Relaxed structures: Al2SbP

Hydrostatic pressure was applied to Al2SbP. The atoms and the lattice relaxed at each pressure.

Al2SbP (I-42d), relaxed in TPSS (VASP):
{"group": "I-42d", "cell": {"a": 10.053, "c": 8.287}, "sites": [["Al", "16e", 0.0789, 0.235, 0.888], ["P", "8d", 0.0593, 0.75, 0.125], ["Sb", "8d", 0.0664, 0.75, 0.625]]}

Al2SbP (I-42d), at 0.5 GPa, relaxed in HSE06 (VASP):
{"group": "I-42d", "cell": {"a": 9.971, "c": 8.234}, "sites": [["Al", "16e", 0.0786, 0.2353, 0.888], ["P", "8d", 0.0595, 0.75, 0.125], ["Sb", "8d", 0.066, 0.75, 0.625]]}

Al2SbP (I-42d), at 0.5 GPa, relaxed in PBEsol (VASP):
{"group": "I-42d", "cell": {"a": 9.96, "c": 8.236}, "sites": [["Al", "16e", 0.0793, 0.2342, 0.8878], ["P", "8d", 0.0582, 0.75, 0.125], ["Sb", "8d", 0.0657, 0.75, 0.625]]}

Al2SbP (I-42d), at 0.5 GPa, relaxed in r2SCAN (VASP):
{"group": "I-42d", "cell": {"a": 9.972, "c": 8.247}, "sites": [["Al", "16e", 0.0793, 0.2347, 0.8879], ["P", "8d", 0.0583, 0.75, 0.125], ["Sb", "8d", 0.0654, 0.75, 0.625]]}

Al2SbP (I-42d), at 1 GPa, relaxed in HSE06 (VASP):
{"group": "I-42d", "cell": {"a": 9.942, "c": 8.219}, "sites": [["Al", "16e", 0.0787, 0.2351, 0.8879], ["P", "8d", 0.0592, 0.75, 0.125], ["Sb", "8d", 0.0657, 0.75, 0.625]]}

Al2SbP (I-42d), at 1 GPa, relaxed in PBEsol (VASP):
{"group": "I-42d", "cell": {"a": 9.929, "c": 8.222}, "sites": [["Al", "16e", 0.0795, 0.2339, 0.8877], ["P", "8d", 0.0577, 0.75, 0.125], ["Sb", "8d", 0.0655, 0.75, 0.625]]}

Al2SbP (I-42d), at 1 GPa, relaxed in r2SCAN (VASP):
{"group": "I-42d", "cell": {"a": 9.942, "c": 8.233}, "sites": [["Al", "16e", 0.0794, 0.2345, 0.8879], ["P", "8d", 0.0579, 0.75, 0.125], ["Sb", "8d", 0.0651, 0.75, 0.625]]}

Al2SbP (I-42d), at 2 GPa, relaxed in HSE06 (VASP):
{"group": "I-42d", "cell": {"a": 9.886, "c": 8.193}, "sites": [["Al", "16e", 0.079, 0.2347, 0.8878], ["P", "8d", 0.0584, 0.75, 0.125], ["Sb", "8d", 0.0652, 0.75, 0.625]]}

Al2SbP (I-42d), at 2 GPa, relaxed in PBEsol (VASP):
{"group": "I-42d", "cell": {"a": 9.87, "c": 8.195}, "sites": [["Al", "16e", 0.0798, 0.2333, 0.8874], ["P", "8d", 0.0566, 0.75, 0.125], ["Sb", "8d", 0.0651, 0.75, 0.625]]}

Al2SbP (I-42d), at 2 GPa, relaxed in r2SCAN (VASP):
{"group": "I-42d", "cell": {"a": 9.886, "c": 8.206}, "sites": [["Al", "16e", 0.0797, 0.234, 0.8877], ["P", "8d", 0.057, 0.75, 0.125], ["Sb", "8d", 0.0647, 0.75, 0.625]]}

Al2SbP (I-42d), at 2 GPa, relaxed in TPSS (VASP):
{"group": "I-42d", "cell": {"a": 9.927, "c": 8.227}, "sites": [["Al", "16e", 0.0795, 0.2339, 0.8876], ["P", "8d", 0.0575, 0.75, 0.125], ["Sb", "8d", 0.0654, 0.75, 0.625]]}
